Magnetic moments of Y5Fe4Rh11B4 (P4/mmm)

The starting structure is that of Y5Rh15B4 (P4/mmm), with the Rh on one of its sites replaced by Fe.

Method
VASP relaxed the atoms and the lattice in PBE, with PBE PAW potentials (B, Fe_pv, Y_sv, Rh_pv), a 520 eV cutoff, Gaussian smearing of 0.1 eV and 7×7×1 k-points along the computed cell's own vectors. The spins are collinear and spin–orbit coupling is left out, so no moment has an orbital part. An atom's moment is the part within a sphere round it, so the atoms' moments needn't add up to the cell's. In a test, such moments on V to Ni lay typically 0.2 to 0.4 μB from measured ordered moments. In a test, a search of spin orders like the one below ended with antiparallel spins for three in four known antiferromagnets, and with parallel ones for seven in eight ferromagnets.

Computing times, on virtual CPUs of a shared server
Method | k-points | Work | Runs | Total CPU time
PBE (VASP) | 7×7×1 | 1 cell of 24 atoms, relaxed | 4 | 4.2 h
A total includes any relaxation, mostly from another method's geometry, and further runs for band edges, spin states, other properties or references, whose cells and meshes can differ.

The PBE formation energy is against the pure elements, each relaxed by the same method, and has no fitted corrections. In a test on known compounds, such values lay typically 0.05 eV per atom from measured enthalpies, and over 0.18 in one case of ten. It doesn't show whether the crystal is stable against other compounds.

Structure
The crystal is tetragonal (P4/mmm). Its 24-atom cell in POSCAR format:
Y5Fe4Rh11B4
1.0
4.1185 0 0
0 4.1185 0
0 0 20.821
B Fe Y Rh
4 4 5 11
Direct
0.5 0.5 0.1866
0.5 0.5 0.3986
0.5 0.5 0.6014
0.5 0.5 0.8134
0.5 0 0.3998
0.5 0 0.6002
0 0.5 0.3998
0 0.5 0.6002
0 0 0.9025
0 0 0.0975
0 0 0.2979
0 0 0.5
0 0 0.7021
0.5 0.5 0.9109
0.5 0.5 0.0891
0.5 0.5 0.2991
0.5 0.5 0.5
0.5 0.5 0.7009
0.5 0 0
0.5 0 0.2004
0.5 0 0.7996
0 0.5 0
0 0.5 0.2004
0 0.5 0.7996

Spin moments in μB, in the same order of atoms:
PBE: 0.00 −0.11 −0.11 0.00 1.95 1.95 1.95 1.95 0.00 0.00 −0.10 −0.27 −0.10 −0.01 −0.01 0.10 0.04 0.10 −0.03 0.04 0.04 −0.03 0.04 0.04

Results
Property | Method and value
Net spin moment of the 24-atom cell | PBE gives 7.11 μB
Formation energy | PBE gives −0.531 eV/atom
Volume | PBE gives 14.72 Å³ per atom

In PBE the state given has parallel spins, and no gap or one of under 0.1 eV. Its spins started with sizes of 3 μB on Fe. The crystal was first relaxed from a start with parallel spins, and two other patterns of signs were then tried at that geometry. The first state is the one given. The nearest other had antiparallel spins that cancel, and lay 31 meV per atom of Fe above it. An order that wasn't tried may lie lower. The relaxation kept the symmetry of the atoms and their starting spins. Any distortions of under 0.02 Å were then averaged out.